LaZrNO2 (Imma)

LaZrNO2 was built from LaTiNO2 (Pmma) by replacing Ti by Zr, then relaxing it anew from a structure of space group Imma.

Method
We optimised the atoms and lattice with plane-wave r2SCAN in VASP, keeping the symmetry. We then ran the hybrid HSE06@PBE (GPAW) on the result. For comparison we relaxed it with PBEsol (VASP).

Computing times, on virtual CPUs of a shared Intel Xeon server
Method | k-points | One run
r2SCAN (VASP) | 6×6×6 | not given
PBEsol (VASP) | 6×6×6 | not given
r2SCAN+rVV10 (VASP) | 6×6×6 | not given
HSE06@PBE (GPAW) | 3×3×3 | 4.3 min on 4 CPUs
One run is the wall time to compute the 10-atom cell from scratch, at fixed geometry with those k-points, plus any analysis of its bands, orbitals and charges, which differs between methods.

A machine-learned potential finds that this structure, once disturbed, distorts and gains at least 43 meV per atom.

Structure
The crystal is orthorhombic (Imma). Its primitive cell in POSCAR format:
LaZrNO2
1.0
-2.8931 4.1901 2.9155
2.8931 -4.1901 2.9155
2.8931 4.1901 -2.9155
N O Zr La
2 4 2 2
Direct
0.3531 0.6031 0.75
0.6469 0.3969 0.25
0.1938 0.5 0.1938
0.8062 0 0.3062
0.1938 0 0.6938
0.8062 0.5 0.8062
0.5 0.5 0
0 0.5 0.5
0.7538 0.0038 0.75
0.2462 0.9962 0.25

La has 1 N at 2.34 and 4 O at 2.61 Å; Zr has 2 N at 2.18 and 4 O at 2.11 Å.

Stability
At 0 K, the machine-learned potential MACE-MPA-0+D3(BJ) finds it unstable, with imaginary vibration at the zone centre (down to 43i cm⁻¹). In r2SCAN another structure, of space group I212121, lies 54 meV/atom lower.

Properties
Property | r2SCAN | HSE06@PBE | PBEsol
Band gap (eV) | 2.29 | 3.17 | 1.84
Formation energy (eV/atom) | −3.064 | n/a | −2.844
Volume per atom (Å³) | 14.14 | n/a | 13.86

In r2SCAN the gap is direct; the valence edge is mainly N p; the conduction edge is mainly Zr d. r2SCAN in the program GPAW has no result, as it didn't converge within the allowed steps.